Monoclinic SnGeZr4O12 from first principles

SnGeZr4O12 was derived from GeSi2O6 (C2; itself made from SiO2 by substitution) by replacing 50% of the Ge by Sn in an ordered pattern, then replacing Si by Zr.

The geometry is from PBEsol (420 eV cutoff) under symmetry constraints. Single-point runs followed with the hybrid HSE03. Values from the machine-learned potential MACE-MPA-0 follow a separate relaxation.

Computing times, on virtual CPUs of a shared Intel Xeon (Granite Rapids) server
Method | k-points | One run
PBEsol | 5×5×2 | 2.9 min on 1 CPU
r2SCAN | 5×5×2 | 89 s on 1 CPU
HSE03 | 3×3×1 | 5 min on 1 CPU
MACE-MPA-0 | n/a | under 1 s on 1 CPU
One run is the wall time to compute the 18-atom cell from scratch, at fixed geometry with those k-points, plus any analysis of its bands, orbitals and charges, which differs between methods.

An atom moved by 0.8 Å as the cell relaxed, so its bonds may not be those that it was built with. The cell's proportions changed by 46% as it relaxed.

Monoclinic, C2 (No. 5), with a = 9.564 Å, b = 6.231 Å, c = 11.470 Å, β = 108.1°
O 4c (0.293, 0.498, 0.2801), 4c (0.201, 0.001, 0.2320), 4c (0.178, 0.666, 0.0355), 4c (0.340, 0.149, 0.4718), 4c (0.002, 0.330, 0.3739), 4c (0.003, 0.329, 0.8547)
Zr 4c (0.188, 0.263, 0.3218), 4c (0.188, 0.266, 0.8040)
Sn 2a (0, 0.497, 0)
Ge 2b (0, 0.497, 1/2)

Property | Method and value
Band gap (eV) | PBEsol gives 3.48, HSE03 gives 4.94
Formation energy (eV/atom) | PBEsol gives −2.662, MACE-MPA-0 gives −2.762
Volume per atom (Å³) | PBEsol gives 18.05, MACE-MPA-0 gives 18.78
Bulk modulus (GPa) | MACE-MPA-0 gives 51
Harmonic-mean electron mass (m_e) | PBEsol gives 0.886

In PBEsol the gap is nearly direct; the valence edge is mainly O p.

At 0 K, MACE-MPA-0 finds no imaginary vibration in a supercell of 72 atoms.